Computed properties of PdNiGe4 (R-3m)

PdNiGe4 was built from RuNiSi4 (R-3m; itself made from NiSi2 by substitution) by replacing Si by Ge, then replacing Ru by Pd.

We optimised the atoms and lattice with plane-wave r2SCAN in VASP, keeping the symmetry. For comparison we relaxed it with PBEsol (VASP) and the machine-learned potential PET-OMat-S.

Computing times, on virtual CPUs of a shared Intel Xeon server
Method | k-points | One run
r2SCAN (VASP) | 11×11×11 | not given
r2SCAN (GPAW) | 11×11×11 | 23 min on 8 CPUs
PBEsol (VASP) | 11×11×11 | not given
LAK (VASP) | 11×11×11 | not given
PET-OMat-S | n/a | under 1 s on 1 CPU
One run is the wall time to compute the 6-atom cell from scratch, at fixed geometry with those k-points, plus any analysis of its bands, orbitals and charges, which differs between methods.

The properties listed below are for a state with no moment on Ni. The density of states is a broadened average over interpolated bands, and can be 20% or more from the value at the Fermi level itself.

The crystal is trigonal (R-3m). Its primitive cell in extended XYZ format, in Å:
6
Lattice="2.0503 0 3.5512 -4.1005 0 0 -2.0503 -6.8819 -1.1837" pbc="T T T"
Ge -2.05 -1.004 1.184
Ge -4.101 -2.643 0
Ge 0 -4.239 2.367
Ge -2.05 -5.878 1.184
Ni -2.05 -3.441 1.184
Pd 0 0 0

Method | Formation energy (eV/atom) | Volume per atom (Å³) | Bulk modulus (GPa) | Density of states at E_F (states/eV per atom)
r2SCAN | −0.121 | 16.70 | n/a | 0.36
PBEsol | −0.232 | 16.55 | n/a | 0.38
PET-OMat-S | −0.182 | 17.17 | 94 | n/a

It has no band gap in r2SCAN.

At 0 K, PET-OMat-S finds no imaginary vibration in a supercell of 24 atoms.